Relaxed structures: InN

In InN, every In atom was replaced by B, Al or Ga. Each began in the structure of InN, and the atoms and the lattice relaxed within its symmetry.

InN (P63mc), relaxed in RPBE (SIESTA):
{"group": "P6_3mc", "cell": {"a": 3.627, "c": 5.871}, "sites": [["In", "2b", "1/3", "2/3", 0.0009], ["N", "2b", "1/3", "2/3", 0.3791]]}

BN (P63mc), relaxed in RPBE (SIESTA):
{"group": "P6_3mc", "cell": {"a": 2.566, "c": 4.238}, "sites": [["B", "2b", "1/3", "2/3", 0.0028], ["N", "2b", "1/3", "2/3", 0.3772]]}

AlN (P63mc), relaxed in RPBE (SIESTA):
{"group": "P6_3mc", "cell": {"a": 3.138, "c": 5.037}, "sites": [["Al", "2b", "1/3", "2/3", 0.9995], ["N", "2b", "1/3", "2/3", 0.3805]]}

GaN (P63mc), relaxed in RPBE (SIESTA):
{"group": "P6_3mc", "cell": {"a": 3.261, "c": 5.31}, "sites": [["Ga", "2b", "1/3", "2/3", 0.0016], ["N", "2b", "1/3", "2/3", 0.3784]]}
